Trigonal Na2CaPbBr6 from first principles

The starting structure is a calculated one from the Alexandria database (agm004955963).

Our DFT code relaxed the cell in HSE06, with our DFT code's soft PAW datasets, plane waves to 420 eV, Gaussian smearing of 0.02 eV. A copy was also relaxed with r2SCAN (our DFT code), the hybrid LC-ωPBE+SOC (our DFT code) and the machine-learned potential PET-OMAD-S.

Computing times, on virtual CPUs of a shared AMD EPYC server
Method | k-points | One run
HSE06 (our DFT code) | 5×5×5 | 52 s on 6 CPUs
r2SCAN (our DFT code) | 5×5×5 | 80 s on 1 CPU
SCAN (VASP) | 5×5×5 | not given
TASK (GPAW) | 5×5×5 | not given
LC-ωPBE+SOC (our DFT code) | 2×2×2 | 6.3 min on 2 CPUs
PET-OMAD-S | n/a | under 1 s on 1 CPU
One run is the wall time to compute the 10-atom cell from scratch, at fixed geometry with those k-points, plus any analysis of its bands, orbitals and charges, which differs between methods. Semilocal runs correct the energies, forces and stresses of LC-ωPBE+SOC (our DFT code) for a coarse k-mesh, and a single run's time leaves them out.

The formation energy's elemental references include the Br2 molecule. LC-ωPBE is a long-range-corrected hybrid that was made for molecules, and leaves out a solid's screening. LC-ωPBE typically makes a semiconductor's gap 4.5 eV too wide.

Trigonal, R3 (No. 146, hexagonal axes), with a = 7.504 Å, c = 20.236 Å
Na 3a (0, 0, 0.9993), 3a (0, 0, 0.4966)
Ca 3a (0, 0, 0.6935)
Br 9b (0.0319, 0.6626, 0.2665), 9b (0.3164, 0.0100, 0.0972)
Pb 3a (0, 0, 0.1958)

Na has 6 Br at 2.94 to 3.07 Å; Ca has 6 Br at 2.91 to 2.94 Å; Pb has 6 Br at 3.02 to 3.07 Å.

Band gap (eV): HSE06 gives 4.84, r2SCAN gives 4.35, LC-ωPBE+SOC gives 8.74
Formation energy (eV/atom): HSE06 gives −1.693, r2SCAN gives −1.835, PET-OMAD-S gives −1.613
Volume per atom (Å³): HSE06 gives 32.89, r2SCAN gives 32.28, LC-ωPBE+SOC gives 32.24, PET-OMAD-S gives 31.71
Bulk modulus (GPa): LC-ωPBE+SOC gives 21, PET-OMAD-S gives 21
Harmonic-mean electron mass (m_e): r2SCAN gives 1.221
Shear modulus (GPa): LC-ωPBE+SOC gives 8, PET-OMAD-S gives 7
Debye temperature from elasticity (K): LC-ωPBE+SOC gives 151, PET-OMAD-S gives 141

In HSE06 the gap is nearly direct.

At 0 K, HSE06 finds no imaginary vibration at the zone centre.